Relaxed structures: MgLaPt

In MgLaPt, one Pt atom in 8 was replaced by Ir or Au. All runs used one cell of 24 atoms, in which the atoms and the lattice relaxed.

MgLaPt (P4/nmm), relaxed in TM (VASP):
{"group": "P4/nmm", "origin": 2, "cell": {"a": 4.235, "c": 7.746}, "sites": [["La", "2c", 0.25, 0.25, 0.3429], ["Mg", "2a", 0.25, 0.75, 0], ["Pt", "2c", 0.25, 0.25, 0.755]]}

Ir substituting for Pt in MgLaPt (P4/nmm), 1 in 8, relaxed in r2SCAN (VASP):
{"group": "I4mm", "cell": {"a": 8.466, "c": 15.707}, "sites": [["Ir", "2a", 0, 0, 0.3732], ["La", "2a", 0, 0, 0.1715], ["La", "2a", 0, 0, 0.6743], ["La", "4b", 0, 0.5, 0.1711], ["La", "8c", 0.2445, 0.2445, 0.3303], ["Mg", "8d", 0, 0.2477, 0.5003], ["Mg", "8d", 0, 0.2503, 0.9996], ["Pt", "2a", 0, 0, 0.8805], ["Pt", "4b", 0, 0.5, 0.3792], ["Pt", "8c", 0.2493, 0.2493, 0.6197]]}

Ir substituting for Pt in MgLaPt (P4/nmm), 1 in 8, relaxed in PBEsol (VASP):
{"group": "I4mm", "cell": {"a": 8.4, "c": 15.483}, "sites": [["Ir", "2a", 0, 0, 0.3711], ["La", "2a", 0, 0, 0.1724], ["La", "2a", 0, 0, 0.6755], ["La", "4b", 0, 0.5, 0.1722], ["La", "8c", 0.2447, 0.2447, 0.329], ["Mg", "8d", 0, 0.2478, 0.5003], ["Mg", "8d", 0, 0.2503, 0.9995], ["Pt", "2a", 0, 0, 0.8777], ["Pt", "4b", 0, 0.5, 0.3766], ["Pt", "8c", 0.2494, 0.2494, 0.6226]]}

Au substituting for Pt in MgLaPt (P4/nmm), 1 in 8, relaxed in r2SCAN (VASP):
{"group": "I4mm", "cell": {"a": 8.543, "c": 15.654}, "sites": [["Au", "2a", 0, 0, 0.3833], ["La", "2a", 0, 0, 0.1697], ["La", "2a", 0, 0, 0.667], ["La", "4b", 0, 0.5, 0.1716], ["La", "8c", 0.2443, 0.2443, 0.8279], ["Mg", "8d", 0, 0.2496, 0.0004], ["Mg", "8d", 0, 0.2547, 0.5004], ["Pt", "2a", 0, 0, 0.8776], ["Pt", "4b", 0, 0.5, 0.3778], ["Pt", "8c", 0.2496, 0.2496, 0.1223]]}

Au substituting for Pt in MgLaPt (P4/nmm), 1 in 8, relaxed in PBEsol (VASP):
{"group": "I4mm", "cell": {"a": 8.457, "c": 15.523}, "sites": [["Au", "2a", 0, 0, 0.3813], ["La", "2a", 0, 0, 0.1708], ["La", "2a", 0, 0, 0.6681], ["La", "4b", 0, 0.5, 0.1726], ["La", "8c", 0.2444, 0.2444, 0.8268], ["Mg", "8d", 0, 0.2495, 0.0003], ["Mg", "8d", 0, 0.2544, 0.5005], ["Pt", "2a", 0, 0, 0.8745], ["Pt", "4b", 0, 0.5, 0.3751], ["Pt", "8c", 0.2495, 0.2495, 0.1249]]}

Au substituting for Pt in MgLaPt (P4/nmm), 1 in 8, relaxed in TM (VASP):
{"group": "I4mm", "cell": {"a": 8.504, "c": 15.516}, "sites": [["Au", "2a", 0, 0, 0.3824], ["La", "2a", 0, 0, 0.1703], ["La", "2a", 0, 0, 0.6677], ["La", "4b", 0, 0.5, 0.1723], ["La", "8c", 0.2445, 0.2445, 0.8273], ["Mg", "8d", 0, 0.2495, 0.0003], ["Mg", "8d", 0, 0.2548, 0.5006], ["Pt", "2a", 0, 0, 0.8764], ["Pt", "4b", 0, 0.5, 0.3768], ["Pt", "8c", 0.2496, 0.2496, 0.1231]]}
